Relaxed structures: MgSc4Al5

Films of MgSc4Al5 with (101) faces were cut to different thicknesses. Each has the bulk's composition, and bare surfaces. Indices refer to the conventional cell of the ordered crystal (P4/mmm). On the tetragonal axes of the simpler crystal in which Mg and Sc aren't told apart, (101) is of the type {501}. The in-plane lattice was held at the bulk's, and all atoms relaxed.

The (101) surface of MgSc4Al5 (P4/mmm), 6.2 Å film, relaxed in r2SCAN:
20
Lattice="19.0573 0 0 0 3.1904 0 0 0 18.6144" pbc="T T F"
Sc 11.267 0 6.647
Al 1.317 1.595 6.586
Al 5.872 1.595 7.098
Al 8.927 1.595 7.219
Sc 14.601 0 7.474
Mg 18.199 0 7.716
Sc 3.472 0 7.799
Al 12.53 1.595 8.779
Sc 7.278 0 9.013
Al 1.326 1.595 9.282
Al 16.174 1.595 9.332
Sc 10.221 0 9.601
Al 4.969 1.595 9.835
Sc 14.028 0 10.815
Mg 18.358 0 10.898
Sc 2.899 0 11.141
Al 8.573 1.595 11.396
Al 11.628 1.595 11.516
Sc 6.233 0 11.967
Al 16.183 1.595 12.029

The (101) surface of MgSc4Al5 (P4/mmm), 6.2 Å film, relaxed in PBEsol:
20
Lattice="19.1279 0 0 0 3.1573 0 0 0 18.6144" pbc="T T F"
Al 1.355 1.579 6.625
Sc 11.291 0 6.651
Al 5.895 1.579 7.127
Al 8.942 1.579 7.238
Sc 14.617 0 7.452
Mg 18.262 0 7.708
Sc 3.505 0 7.856
Al 12.556 1.579 8.752
Sc 7.311 0 9.037
Al 1.37 1.579 9.32
Al 16.194 1.579 9.294
Sc 10.253 0 9.577
Al 5.008 1.579 9.863
Sc 14.059 0 10.759
Mg 18.431 0 10.906
Sc 2.947 0 11.163
Al 8.622 1.579 11.376
Al 11.669 1.579 11.487
Sc 6.273 0 11.963
Al 16.21 1.579 11.99

The (101) surface of MgSc4Al5 (P4/mmm), 9.3 Å film, relaxed in r2SCAN:
30
Lattice="19.0573 0 0 0 3.1904 0 0 0 21.7283" pbc="T T F"
Al 1.58 1.595 6.35
Sc 11.338 0 6.773
Mg 18.299 0 6.79
Sc 14.827 0 7.286
Al 5.161 1.595 7.254
Al 9.087 1.595 7.724
Sc 2.983 0 8.255
Al 16.811 1.595 8.745
Al 12.903 1.595 8.751
Sc 6.891 0 8.905
Al 0.612 1.595 9.052
Sc 10.671 0 9.759
Al 4.568 1.595 10.16
Sc 14.793 0 10.453
Mg 18.019 0 10.864
Al 8.49 1.595 10.864
Sc 2.187 0 11.276
Al 12.412 1.595 11.569
Sc 6.309 0 11.969
Al 16.368 1.595 12.676
Sc 10.089 0 12.824
Al 0.169 1.595 12.983
Al 4.078 1.595 12.977
Sc 13.997 0 13.473
Al 7.894 1.595 14.005
Sc 2.153 0 14.443
Al 11.819 1.595 14.474
Mg 17.739 0 14.938
Sc 5.643 0 14.956
Al 15.401 1.595 15.379

The (101) surface of MgSc4Al5 (P4/mmm), 9.3 Å film, relaxed in PBEsol:
30
Lattice="19.1279 0 0 0 3.1573 0 0 0 21.7283" pbc="T T F"
Al 1.615 1.579 6.377
Sc 11.378 0 6.839
Mg 18.362 0 6.769
Sc 14.88 0 7.315
Al 5.138 1.579 7.288
Al 9.107 1.579 7.786
Sc 2.971 0 8.297
Al 12.955 1.579 8.771
Al 16.867 1.579 8.756
Sc 6.897 0 8.928
Al 0.618 1.579 9.068
Sc 10.723 0 9.776
Al 4.573 1.579 10.167
Sc 14.858 0 10.444
Mg 18.086 0 10.864
Al 8.522 1.579 10.864
Sc 2.185 0 11.284
Al 12.471 1.579 11.561
Sc 6.32 0 11.952
Al 16.425 1.579 12.66
Sc 10.146 0 12.8
Al 0.176 1.579 12.972
Al 4.088 1.579 12.957
Sc 14.072 0 13.432
Al 7.936 1.579 13.942
Sc 2.163 0 14.413
Al 11.905 1.579 14.441
Sc 5.665 0 14.889
Mg 17.809 0 14.959
Al 15.428 1.579 15.352

The (101) surface of MgSc4Al5 (P4/mmm), 12.5 Å film, relaxed in r2SCAN:
40
Lattice="19.0573 0 0 0 3.1904 0 0 0 24.8423" pbc="T T F"
Al 1.604 1.595 6.32
Sc 11.256 0 6.723
Mg 18.333 0 6.849
Sc 14.733 0 7.125
Al 5.493 1.595 7.238
Al 8.995 1.595 7.601
Sc 3.206 0 8.123
Al 16.654 1.595 8.631
Al 12.812 1.595 8.655
Sc 6.994 0 9.047
Al 0.835 1.595 9.001
Sc 10.607 0 9.745
Al 4.648 1.595 10.132
Sc 14.666 0 10.313
Mg 18.093 0 10.55
Al 8.47 1.595 11.046
Sc 2.345 0 11.286
Al 12.467 1.595 11.548
Sc 6.218 0 12.075
Al 16.318 1.595 12.182
Al 0.143 1.595 12.66
Sc 10.243 0 12.767
Al 3.994 1.595 13.295
Sc 14.116 0 13.556
Al 7.991 1.595 13.796
Mg 17.426 0 14.292
Sc 1.795 0 14.53
Al 11.813 1.595 14.71
Sc 5.854 0 15.098
Sc 9.467 0 15.795
Al 15.626 1.595 15.841
Al 3.649 1.595 16.188
Al 18.865 1.595 16.211
Sc 13.255 0 16.719
Al 7.466 1.595 17.241
Al 10.969 1.595 17.604
Sc 1.728 0 17.717
Mg 17.185 0 17.993
Sc 5.206 0 18.12
Al 14.857 1.595 18.522

The (101) surface of MgSc4Al5 (P4/mmm), 12.5 Å film, relaxed in PBEsol:
40
Lattice="19.1279 0 0 0 3.1573 0 0 0 24.8423" pbc="T T F"
Al 1.668 1.579 6.437
Sc 11.24 0 6.755
Mg 18.429 0 7.106
Sc 14.743 0 7.176
Al 5.628 1.579 7.207
Al 8.957 1.579 7.636
Sc 3.366 0 8.152
Al 12.8 1.579 8.651
Al 16.572 1.579 8.771
Sc 6.994 0 9.096
Al 1.079 1.579 9.131
Sc 10.608 0 9.732
Al 4.692 1.579 10.225
Sc 14.611 0 10.342
Mg 18.257 0 10.54
Al 8.495 1.579 11.022
Sc 2.413 0 11.368
Al 12.432 1.579 11.55
Sc 6.295 0 12.103
Al 16.362 1.579 12.11
Sc 10.227 0 12.739
Al 0.16 1.579 12.732
Al 4.09 1.579 13.292
Sc 14.109 0 13.475
Al 8.027 1.579 13.82
Mg 17.393 0 14.302
Sc 1.912 0 14.5
Al 11.83 1.579 14.617
Sc 5.914 0 15.11
Sc 9.528 0 15.747
Al 15.443 1.579 15.711
Al 19.078 1.579 16.071
Al 3.722 1.579 16.192
Sc 13.157 0 16.691
Al 7.565 1.579 17.206
Al 10.894 1.579 17.635
Sc 1.779 0 17.666
Mg 17.221 0 17.737
Sc 5.282 0 18.087
Al 14.854 1.579 18.406
